Crystal record: Ge3Se2Te (P3m1)

The starting structure is a calculated one from the Open Quantum Materials Database.

VASP relaxed the cell in rev-vdW-DF2, with PBE PAW potentials (Ge_d, Se, Te), a 500 eV cutoff, Gaussian smearing of 0.1 eV. That geometry also served for the hybrid HSE06 (VASP) and MVS (VASP).

Computing times, on virtual CPUs of a shared AMD EPYC server
Method | k-points | One run
rev-vdW-DF2 (VASP) | 12×12×4 | 3.4 min on 1 CPU
r2SCAN+rVV10 (VASP) | 12×12×4 | 3.8 min on 4 CPUs
MVS (VASP) | 12×12×4 | 3.5 min on 2 CPUs
HSE06 (VASP) | 6×6×2 | 13 min on 16 CPUs
One run is the wall time to compute the 6-atom cell from scratch, at fixed geometry with those k-points, plus any analysis of its bands, orbitals and charges, which differs between methods.

Spin-orbit coupling is left out of the properties listed below, though the crystal holds Te. MVS is the meta-GGA “made very simple”, a forerunner of SCAN.

The crystal is trigonal (P3m1). Its primitive cell in extended XYZ format, in Å:
6
Lattice="4.0501 0 0 -2.025 3.5075 0 0 0 10.3504" pbc="T T T"
Ge 0 0 10.329
Ge 0 2.338 3.298
Ge 2.025 1.169 7.021
Se 0 2.338 8.357
Se 2.025 1.169 1.326
Te 0 0 4.882

Band gap (eV): rev-vdW-DF2 gives 0.51, HSE06 gives 0.80, MVS gives 0.59
Formation energy (eV/atom): rev-vdW-DF2 gives −0.197
Volume per atom (Å³): rev-vdW-DF2 gives 24.51
Bulk modulus (GPa): rev-vdW-DF2 gives 40
Harmonic-mean electron mass (m_e): rev-vdW-DF2 gives 0.369, MVS gives 0.169
Harmonic-mean hole mass (m_e): MVS gives 0.41
Shear modulus (GPa): rev-vdW-DF2 gives 27
Debye temperature from elasticity (K): rev-vdW-DF2 gives 246
Highest TO phonon at Γ (cm⁻¹): rev-vdW-DF2 gives 191

In rev-vdW-DF2 the gap is nearly direct; the valence edge is mainly Te p, Ge s and Se p; the conduction edge is mainly Ge p. Local-orbital optB88-vdW in the program SIESTA disagrees on the volume per atom, giving 26.40 Å³.

The polar vibrations of monochalcogenides of Ge, Sn or Pb are sensitive to the pseudopotential, the basis and, with a narrow gap or none, the k-mesh. Under one functional, two programs can differ on them by tens of cm⁻¹, and even on whether the cell is stable, so a difference between methods needn't come from the functional. At 0 K, rev-vdW-DF2 finds no imaginary vibration at the zone centre.